HfWTe4 (P2/m)

HfWTe4 was derived from HfVTe4 (P2/m; itself made from HfSe2 by substitution) by replacing V by W.

Method
VASP relaxed the cell in rev-vdW-DF2, with PBE PAW potentials (Te, Hf_pv, W_sv), a 500 eV cutoff, Gaussian smearing of 0.1 eV.

Computing times, on virtual CPUs of a shared server
Method | k-points | One run
rev-vdW-DF2 (VASP) | 5×9×5 | 1.9 min on 6 CPUs
r2SCAN (VASP) | 5×9×5 | 3.5 min on 2 CPUs
HSEsol (VASP) | 3×5×3 | 4.1 min on 8 CPUs
One run is the wall time to compute the 6-atom cell from scratch, at fixed geometry with those k-points, plus any analysis of its bands, orbitals and charges, which differs between methods.

A machine-learned potential finds that this structure, once disturbed, distorts and gains at least 46 meV per atom. The density of states is a broadened average over interpolated bands, and can be 20% or more from the value at the Fermi level itself.

Structure
data_HfWTe4
_symmetry_space_group_name_H-M 'P2/m'
_symmetry_Int_Tables_number 10
_cell_length_a 6.435
_cell_length_b 3.717
_cell_length_c 6.783
_cell_angle_alpha 90
_cell_angle_beta 90.31
_cell_angle_gamma 90
loop_
_atom_site_label
_atom_site_fract_x
_atom_site_fract_y
_atom_site_fract_z
W1 0 0 0
Te1 0.1591 0.5 0.2634
Te2 0.6758 0 0.2723
Hf1 0.5 0.5 0

Properties
Property | rev-vdW-DF2
Formation energy (eV/atom) | −0.298
Volume per atom (Å³) | 27.04
Density of states at E_F (states/eV per atom) | 0.62

It has no band gap in rev-vdW-DF2, and the states at the Fermi level are mainly W d and Te p.